Trigonal HgCd6SeTe6 from first principles

This crystal was built from MgCd6SeTe6 (R3m; itself made from CdTe by substitution) by replacing Mg by Hg.

How was it computed?
r2SCAN: meta-GGA DFT (our DFT code), gave the structure
HSE06: hybrid DFT (our DFT code), relaxed for itself

Computing times, on virtual CPUs of a shared AMD EPYC server
Method | k-points | One run
r2SCAN (our DFT code) | 7×7×7 | 3.3 min on 4 CPUs
TM (VASP) | 7×7×7 | not given
r2SCAN0 (our DFT code) | 4×4×4 | 4.4 min on 12 CPUs
HSE06 (our DFT code) | 4×4×4 | 3.9 min on 8 CPUs
One run is the wall time to compute the 14-atom cell from scratch, at fixed geometry with those k-points, plus any analysis of its bands, orbitals and charges, which differs between methods. Semilocal runs correct the energies, forces and stresses of r2SCAN0 (our DFT code) and HSE06 (our DFT code) for a coarse k-mesh, and a single run's time leaves them out.

Spin-orbit coupling is left out of the properties listed below, though the crystal holds Hg and Te. For the thermal conductivity, force constants were fitted to randomly displaced supercells, with k-meshes of their own, for the phonons' Boltzmann equation with three-phonon, four-phonon and isotope scattering. The crystal is perfect, ordered and at its 0 K volume, and conduction and scattering by electrons are left out. With r2SCAN or PBEsol, half of about 90 measured crystals came within a fifth and nine in ten within a factor of 2, not counting the softest and most anharmonic, for which no value is given. Heat that tunnels between modes is added, by Wigner's formula. Where a gap was too narrow for Born charges, long-range dipole forces are left out, which in tests changed a value by up to about 10%. A random alloy can conduct several times less than an ordered one, and tens of times less if its masses differ widely. A learned potential lacks long-range dipole forces, and is typically 10 to 25% from DFT. The HSE06 k-mesh is coarse, which can put its gap about 0.05 eV off.

Where are the atoms?
The crystal is trigonal (R3m). Its primitive cell in POSCAR format:
HgCd6SeTe6
1.0
4.603 0 0
-2.3015 -3.9863 0
0 2.6575 -26.2447
Hg Se Cd Te
1 1 6 6
Direct
0.9977 0.9955 0.9932
0.3216 0.6432 0.9648
0.7128 0.4256 0.1384
0.4279 0.8557 0.2836
0.1429 0.2858 0.4287
0.8579 0.7159 0.5738
0.573 0.1459 0.7189
0.2879 0.5757 0.8636
0.0339 0.0678 0.1018
0.7488 0.4977 0.2465
0.4639 0.9277 0.3916
0.1789 0.3578 0.5366
0.8939 0.7878 0.6817
0.6089 0.2179 0.8268

What does the calculation predict?
Property | Method and value
Band gap (eV) | r2SCAN gives 0.31, HSE06 gives 0.70
Formation energy (eV/atom) | r2SCAN gives −0.520, HSE06 gives −0.557
Volume per atom (Å³) | r2SCAN gives 34.40, HSE06 gives 34.45
Mean lattice thermal conductivity at 300 K (W/(m K)) | r2SCAN gives 1.57

In r2SCAN the gap is direct; the valence edge is mainly Te p. r2SCAN0 typically makes a semiconductor's gap 0.7 eV too wide. The hybrid r2SCAN0 in our DFT code disagrees on the band gap, giving 1.49 eV. PBEsol in our DFT code disagrees on the mean lattice thermal conductivity at 300 K, giving 2.24 W/(m K).

What is known of its stability?
At 0 K, r2SCAN finds no imaginary vibration at the zone centre.